Trigonal LuSc3Ru6Ni2 from first principles

LuSc3Ru6Ni2 was modelled from Sc2Ru3Ni (R-3m) by replacing 25% of the Sc by Y in an ordered pattern, then replacing Y by Lu.

The geometry is from r2SCAN (VASP, 500 eV cutoff) under symmetry constraints. Values from PBEsol (VASP), the machine-learned potential PET-OMat-S and SOGGA11 (VASP) follow a separate relaxation.

Computing times, on virtual CPUs of a shared Intel Xeon server
Method | k-points | One run
r2SCAN (VASP) | 7×7×7 | 5.6 min on 16 CPUs
PBEsol (VASP) | 7×7×7 | 2.7 min on 6 CPUs
SOGGA11 (VASP) | 7×7×7 | 2.6 min on 8 CPUs
PET-OMat-S | n/a | under 1 s on 1 CPU
One run is the wall time to compute the 12-atom cell from scratch, at fixed geometry with those k-points, plus any analysis of its bands, orbitals and charges, which differs between methods.

The properties listed below are for a state with no moment on Ni. SOGGA11 is a GGA of the Minnesota family, which keeps the gradient expansion to second order and was otherwise fitted to molecules. The density of states is a broadened average over interpolated bands, and can be 20% or more from the value at the Fermi level itself.

data_LuSc3Ru6Ni2
_symmetry_space_group_name_H-M 'R3m'
_symmetry_Int_Tables_number 160
_cell_length_a 5.114
_cell_length_b 5.114
_cell_length_c 25.055
_cell_angle_alpha 90
_cell_angle_beta 90
_cell_angle_gamma 120
loop_
_atom_site_label
_atom_site_fract_x
_atom_site_fract_y
_atom_site_fract_z
Lu1 0 0 0.8117
Sc1 0 0 0.3116
Sc2 0 0 0.6875
Sc3 0 0 0.1895
Ni1 0 0 0.9999
Ni2 0 0 0.5002
Ru1 0.0006 0.5003 0.2507
Ru2 0.1668 0.3337 0.0825

Formation energy (eV/atom): r2SCAN gives −0.430, PBEsol gives −0.386, PET-OMat-S gives −0.396, SOGGA11 gives −0.427
Volume per atom (Å³): r2SCAN gives 15.76, PBEsol gives 15.42, PET-OMat-S gives 15.93, SOGGA11 gives 16.22
Bulk modulus (GPa): PET-OMat-S gives 174
Density of states within 0.4 eV of E_F (states/eV per atom): r2SCAN gives 0.78, PBEsol gives 0.85, SOGGA11 gives 0.90

It has no band gap in r2SCAN, and the states at the Fermi level are mainly Ru d.

At 0 K, PET-OMat-S finds no imaginary vibration in a supercell of 48 atoms.